Trigonal W3Cr5N8 from first principles

W3Cr5N8 was modelled from W3Mo5N8 (P-3m1; itself made from MoN by substitution) by replacing Mo by Cr.

VASP relaxed the cell in PBEsol, with PBE PAW potentials (N, Cr_pv, W_sv), a 520 eV cutoff, Gaussian smearing of 0.1 eV. A copy was also relaxed with the machine-learned potential PET-OMat-S and r2SCAN (VASP).

Computing times, on virtual CPUs of a shared server
Method | k-points | One run
PBEsol (VASP) | 14×14×2 | 2.5 min on 4 CPUs
r2SCAN (VASP) | 14×14×2 | 3.2 min on 12 CPUs
PET-OMat-S | n/a | under 1 s on 1 CPU
One run is the wall time to compute the 16-atom cell from scratch, at fixed geometry with those k-points, plus any analysis of its bands, orbitals and charges, which differs between methods.

The properties listed below are for a state with no moment on Cr. The density of states is a broadened average over interpolated bands, and can be 20% or more from the value at the Fermi level itself.

{"space_group": "P-3m1 (No. 164)", "abc_angstrom": [2.753, 2.753, 21.326], "angles": [90, 90, 120], "sites": [["N", "2d", 0.6667, 0.3333, 0.0712], ["N", "2d", 0.6667, 0.3333, 0.2019], ["N", "2d", 0.3333, 0.6667, 0.4405], ["N", "2d", 0.3333, 0.6667, 0.3224], ["Cr", "2c", 0, 0, 0.2648], ["Cr", "2c", 0, 0, 0.382], ["Cr", "1b", 0, 0, 0.5], ["W", "2c", 0, 0, 0.1374], ["W", "1a", 0, 0, 0]]}

Property | Method and value
Formation energy (eV/atom) | PBEsol gives −0.598, PET-OMat-S gives −0.467
Volume per atom (Å³) | PBEsol gives 8.75, PET-OMat-S gives 9.11, r2SCAN gives 8.94
Bulk modulus (GPa) | PET-OMat-S gives 286
Density of states within 0.4 eV of E_F (states/eV per atom) | PBEsol gives 0.57, r2SCAN gives 0.57

It has no band gap in PBEsol, and the states at the Fermi level are mainly Cr d.

At 0 K, PET-OMat-S finds it unstable, with imaginary vibration in a supercell of 64 atoms (down to 55i cm⁻¹).